Relaxed structures: Sc2Ni2SnS

Biaxial strain was applied to Sc2Ni2SnS in the (0001) plane. Positive strain is tensile. Indices refer to the conventional cell of the ordered crystal (R3m). The atoms and the rest of the lattice relaxed, so that the only stress is the imposed one.

Sc2Ni2SnS (R3m), -2% biaxial strain in the (0001) plane, relaxed in PBEsol (VASP):
{"group": "R3m", "cell": {"a": 4.078, "c": 20.475}, "sites": [["Ni", "3a", 0, 0, 0.3802], ["Ni", "3a", 0, 0, 0.8724], ["S", "3a", 0, 0, 0.4952], ["Sc", "3a", 0, 0, 0.2487], ["Sc", "3a", 0, 0, 0.7534], ["Sn", "3a", 0, 0, 0]]}

Sc2Ni2SnS (R3m), -1% biaxial strain in the (0001) plane, relaxed in PBEsol (VASP):
{"group": "R3m", "cell": {"a": 4.119, "c": 20.332}, "sites": [["Ni", "3a", 0, 0, 0.1272], ["Ni", "3a", 0, 0, 0.62], ["S", "3a", 0, 0, 0.5048], ["Sc", "3a", 0, 0, 0.247], ["Sc", "3a", 0, 0, 0.7515], ["Sn", "3a", 0, 0, 0.9995]]}

Sc2Ni2SnS (R3m), +1% biaxial strain in the (0001) plane, relaxed in PBEsol (VASP):
{"group": "R3m", "cell": {"a": 4.203, "c": 20.069}, "sites": [["Ni", "3a", 0, 0, 0.3795], ["Ni", "3a", 0, 0, 0.8734], ["S", "3a", 0, 0, 0.4953], ["Sc", "3a", 0, 0, 0.248], ["Sc", "3a", 0, 0, 0.7523], ["Sn", "3a", 0, 0, 0.0015]]}

Sc2Ni2SnS (R3m), +2% biaxial strain in the (0001) plane, relaxed in PBEsol (VASP):
{"group": "R3m", "cell": {"a": 4.244, "c": 19.946}, "sites": [["Ni", "3a", 0, 0, 0.3793], ["Ni", "3a", 0, 0, 0.8736], ["S", "3a", 0, 0, 0.4954], ["Sc", "3a", 0, 0, 0.2477], ["Sc", "3a", 0, 0, 0.7519], ["Sn", "3a", 0, 0, 0.002]]}

Sc2Ni2SnS (R3m), +2% biaxial strain in the (0001) plane, other dimensions held, relaxed in PBEsol (VASP):
{"group": "R3m", "cell": {"a": 4.244, "c": 20.197}, "sites": [["Ni", "3a", 0, 0, 0.3793], ["Ni", "3a", 0, 0, 0.8737], ["S", "3a", 0, 0, 0.4949], ["Sc", "3a", 0, 0, 0.2482], ["Sc", "3a", 0, 0, 0.7521], ["Sn", "3a", 0, 0, 0.0017]]}
